Relaxed structures: In2GaAs3

In In2GaAs3, one In atom in 8 (site 2 of 2) was replaced by Sn or Hf. All runs used one cell of 24 atoms, in which the atoms and the lattice relaxed.

In2GaAs3 (R3), relaxed in r2SCAN:
{"group": "R3", "cell": {"a": 7.28, "c": 20.781}, "sites": [["As", "3a", 0, 0, 0.2114], ["As", "3a", 0, 0, 0.5495], ["As", "3a", 0, 0, 0.8745], ["As", "9b", 0.0029, 0.3524, 0.0385], ["Ga", "3a", 0, 0, 0.3309], ["Ga", "3a", 0, 0, 0.6684], ["In", "3a", 0, 0, 0.0004], ["In", "9b", 0.0051, 0.3382, 0.1661]]}

In2GaAs3 (R3), relaxed in PBEsol:
{"group": "R3", "cell": {"a": 7.258, "c": 20.714}, "sites": [["As", "3a", 0, 0, 0.2112], ["As", "3a", 0, 0, 0.5496], ["As", "3a", 0, 0, 0.8745], ["As", "9b", 0.0031, 0.3522, 0.0385], ["Ga", "3a", 0, 0, 0.3309], ["Ga", "3a", 0, 0, 0.6688], ["In", "3a", 0, 0, 0.0006], ["In", "9b", 0.0053, 0.3384, 0.166]]}

Sn substituting for In (site 2 of 2) in In2GaAs3 (R3), 1 in 8, relaxed in r2SCAN:
24
Lattice="-7.3252 0 0 -3.6626 6.3438 0 3.6626 2.1146 -13.8064" pbc="T T T"
In -3.663 2.115 -13.769
Ga 0 4.229 -13.765
As -1.087 2.101 -13.019
As -4.939 4.352 -13.019
As -1.299 6.235 -13.019
In -1.2 2.086 -10.372
In -4.869 4.262 -10.372
In -1.256 6.34 -10.372
As -3.663 2.115 -9.459
As 0 4.229 -9.469
As -3.663 6.344 -9.357
Ga -3.663 2.115 -6.994
Ga -3.663 6.344 -6.902
Sn -7.325 4.229 -6.807
As -1.346 1.936 -6.107
As -4.666 4.21 -6.107
As -8.638 6.542 -6.107
In -1.26 2.105 -3.451
In -4.856 4.2 -3.451
In -8.535 6.382 -3.451
As -3.663 6.344 -2.587
As -7.325 4.229 -2.547
As -3.663 2.115 -2.431
Ga -7.325 4.229 -0.046

Sn substituting for In (site 2 of 2) in In2GaAs3 (R3), 1 in 8, relaxed in PBEsol:
24
Lattice="-7.3019 0 0 -3.6509 6.3236 0 3.6509 2.1079 -13.7553" pbc="T T T"
In -3.651 2.108 -13.715
Ga 0 4.216 -13.704
As -1.087 2.093 -12.974
As -4.921 4.336 -12.974
As -1.295 6.218 -12.974
In -1.197 2.076 -10.337
In -4.85 4.249 -10.337
In -1.255 6.322 -10.337
As -3.651 2.108 -9.432
As 0 4.216 -9.445
As -3.651 6.324 -9.32
Ga -3.651 2.108 -6.973
Ga -3.651 6.324 -6.869
Sn -7.302 4.216 -6.79
As -1.337 1.944 -6.081
As -4.666 4.194 -6.081
As -8.601 6.509 -6.081
In -1.255 2.102 -3.433
In -4.844 4.185 -3.433
In -8.504 6.36 -3.433
As -3.651 6.324 -2.58
As -7.302 4.216 -2.534
As -3.651 2.108 -2.419
Ga -7.302 4.216 -0.042

Hf substituting for In (site 2 of 2) in In2GaAs3 (R3), 1 in 8, relaxed in r2SCAN:
24
Lattice="-7.3189 0 0 -3.6595 6.3384 0 3.6595 2.1128 -13.7795" pbc="T T T"
In -3.659 2.113 -13.764
Ga 0 4.226 -13.763
As -1.088 2.107 -12.996
As -4.94 4.343 -12.996
As -1.291 6.227 -12.996
In -1.209 2.077 -10.348
In -4.853 4.253 -10.348
In -1.256 6.347 -10.348
As -3.659 2.113 -9.407
As 0 4.226 -9.406
As -3.659 6.338 -9.321
Ga -3.659 2.113 -6.917
Hf -7.319 4.226 -6.835
Ga -3.659 6.338 -6.84
As -1.268 2.06 -6.118
As -4.81 4.21 -6.118
As -8.56 6.406 -6.118
In -1.245 2.123 -3.46
In -4.876 4.199 -3.46
In -8.517 6.355 -3.46
As -3.659 6.338 -2.616
As -3.659 2.113 -2.462
As -7.319 4.226 -2.506
Ga -7.319 4.226 -0.02

Hf substituting for In (site 2 of 2) in In2GaAs3 (R3), 1 in 8, relaxed in PBEsol:
24
Lattice="-7.3028 0 0 -3.6514 6.3244 0 3.6514 2.1081 -13.6946" pbc="T T T"
In -3.651 2.108 -13.675
Ga 0 4.216 -13.676
As -1.088 2.104 -12.919
As -4.93 4.331 -12.919
As -1.286 6.214 -12.919
In -1.205 2.075 -10.281
In -4.846 4.244 -10.281
In -1.252 6.33 -10.281
As -3.651 2.108 -9.355
As 0 4.216 -9.326
As -3.651 6.324 -9.265
Ga -3.651 2.108 -6.877
Hf -7.303 4.216 -6.769
Ga -3.651 6.324 -6.794
As -1.268 2.052 -6.089
As -4.795 4.201 -6.089
As -8.544 6.396 -6.089
In -1.241 2.12 -3.44
In -4.867 4.19 -3.44
In -8.498 6.339 -3.44
As -3.651 6.324 -2.606
As -3.651 2.108 -2.455
As -7.303 4.216 -2.496
Ga -7.303 4.216 -0.015
